Crystal record: HfZrSnSiO8 (I-4m2)

HfZrSnSiO8 was derived from HfSiO4 (I41/amd) by replacing 50% of the Si by Sn in an ordered pattern, then making a 1 + 1 superlattice of Hf and Zr (001) planes.

How was it computed?
r2SCAN: meta-GGA DFT (VASP), gave the structure
HSE06@PBE: hybrid DFT (GPAW), at the r2SCAN geometry
PBE: plane-wave DFT (VASP), relaxed for itself

Computing times, on virtual CPUs of a shared server
Method | k-points | One run
r2SCAN (VASP) | 5×5×5 | not given
r2SCAN (GPAW) | 5×5×5 | 7.5 min on 4 CPUs
PBE (VASP) | 5×5×5 | not given
revTPSS (VASP) | 5×5×5 | not given
HSE06@PBE (GPAW) | 3×3×3 | 3.2 min on 4 CPUs
One run is the wall time to compute the 12-atom cell from scratch, at fixed geometry with those k-points, plus any analysis of its bands, orbitals and charges, which differs between methods.

Where are the atoms?
data_HfZrSnSiO8
_symmetry_space_group_name_H-M 'I-4m2'
_symmetry_Int_Tables_number 119
_cell_length_a 6.714
_cell_length_b 6.714
_cell_length_c 6.385
_cell_angle_alpha 90
_cell_angle_beta 90
_cell_angle_gamma 90
loop_
_atom_site_label
_atom_site_fract_x
_atom_site_fract_y
_atom_site_fract_z
O1 0 0.1825 0.3281
O2 0.3067 0 0.0298
Sn1 0.5 0 0.25
Si1 0 0 0.5
Zr1 0 0 0
Hf1 0 0.5 0.25

Hf has 8 O at 2.19 to 2.21 Å; Zr has 8 O at 2.07 to 2.43 Å; Si has 4 O at 1.64 Å.

What is known of its stability?
At 0 K, the machine-learned potential MACE-MPA-0 finds no imaginary vibration at the zone centre.

What does the calculation predict?
Property | Method and value
Band gap (eV) | r2SCAN gives 4.20, HSE06@PBE gives 5.38, PBE gives 3.39
Formation energy (eV/atom) | r2SCAN gives −3.013, PBE gives −2.723
Volume per atom (Å³) | r2SCAN gives 11.99, PBE gives 12.29
Harmonic-mean electron mass (m_e) | r2SCAN gives 0.691, PBE gives 0.647
Harmonic-mean hole mass (m_e) | PBE gives 3.59

In r2SCAN the gap is direct; the valence edge is mainly O p; the conduction edge is mainly O p, Sn s and O s.